Relaxed structures: BaS3

Superlattices of BaS3 and SrS3 were built with (100) interfaces. Each has n planes of Ba and then n of Sr, and n was varied. Each stands free: its atoms and lattice relaxed, so the two kinds of layer share one in-plane lattice. The two pure crystals are given unstrained, in the same structure.

BaS3 (Aea2), relaxed in HSE06 (VASP):
{"group": "Aea2", "cell": {"a": 7.083, "b": 8.553, "c": 7.607}, "sites": [["Ba", "4a", 0, 0, 0.9828], ["S", "4a", 0, 0, 0.458], ["S", "8b", 0.13, 0.1603, 0.6195]]}

BaS3 (Aea2), relaxed in PBEsol (GPAW):
{"group": "Aea2", "cell": {"a": 6.88, "b": 8.568, "c": 7.409}, "sites": [["Ba", "4a", 0, 0, 0.9834], ["S", "4a", 0, 0, 0.454], ["S", "8b", 0.1292, 0.1655, 0.6213]]}

BaSrS6 (C2), 1 + 1 superlattice, relaxed in PBEsol (GPAW):
{"group": "C2", "cell": {"a": 8.195, "b": 7.321, "c": 6.858, "beta": 90.46}, "sites": [["Ba", "2b", 0, 0.483, 0.5], ["S", "2a", 0, 0.4587, 0], ["S", "2b", 0, 0.9469, 0.5], ["S", "4c", 0.1589, 0.117, 0.3498], ["S", "4c", 0.1742, 0.6313, 0.1263], ["Sr", "2a", 0, 0.9746, 0]]}

BaSrS6 (C2), 1 + 1 superlattice, relaxed in r2SCAN (VASP):
{"group": "C2", "cell": {"a": 8.254, "b": 7.438, "c": 7.024, "beta": 90.64}, "sites": [["Ba", "2b", 0, 0.4839, 0.5], ["S", "2a", 0, 0.4617, 0], ["S", "2b", 0, 0.9489, 0.5], ["S", "4c", 0.1551, 0.115, 0.3515], ["S", "4c", 0.1713, 0.6296, 0.1262], ["Sr", "2a", 0, 0.9761, 0]]}

BaSrS6 (Pc), 2 + 2 superlattice, relaxed in PBEsol (GPAW) (doubtful: the cells may differ in a second way, such as a distortion that only some of them made, so their differences needn't come from the stated change):
{"group": "Pc", "cell": {"a": 5.112, "b": 14.028, "c": 7.281, "beta": 128.62}, "sites": [["Ba", "2a", 0.0207, 0.371, 0.9878], ["S", "2a", 0.0371, 0.1141, 0.976], ["S", "2a", 0.2846, 0.2968, 0.7221], ["S", "2a", 0.349, 0.1875, 0.2936], ["S", "2a", 0.642, 0.4478, 0.4712], ["S", "2a", 0.6528, 0.0614, 0.9757], ["S", "2a", 0.996, 0.3928, 0.4439], ["Sr", "2a", 0.0177, 0.1102, 0.4894]]}

BaSrS6 (Pc), 2 + 2 superlattice, relaxed in r2SCAN (VASP) (doubtful: the cells may differ in a second way, such as a distortion that only some of them made, so their differences needn't come from the stated change):
{"group": "Pc", "cell": {"a": 5.338, "b": 14.189, "c": 7.397, "beta": 129.91}, "sites": [["Ba", "2a", 0.0082, 0.3698, 0.9864], ["S", "2a", 0.0289, 0.1167, 0.9735], ["S", "2a", 0.2838, 0.2972, 0.7335], ["S", "2a", 0.3473, 0.1852, 0.2948], ["S", "2a", 0.6567, 0.446, 0.4664], ["S", "2a", 0.6676, 0.0601, 0.971], ["S", "2a", 0.9942, 0.3875, 0.4474], ["Sr", "2a", 0.0133, 0.1124, 0.4867]]}
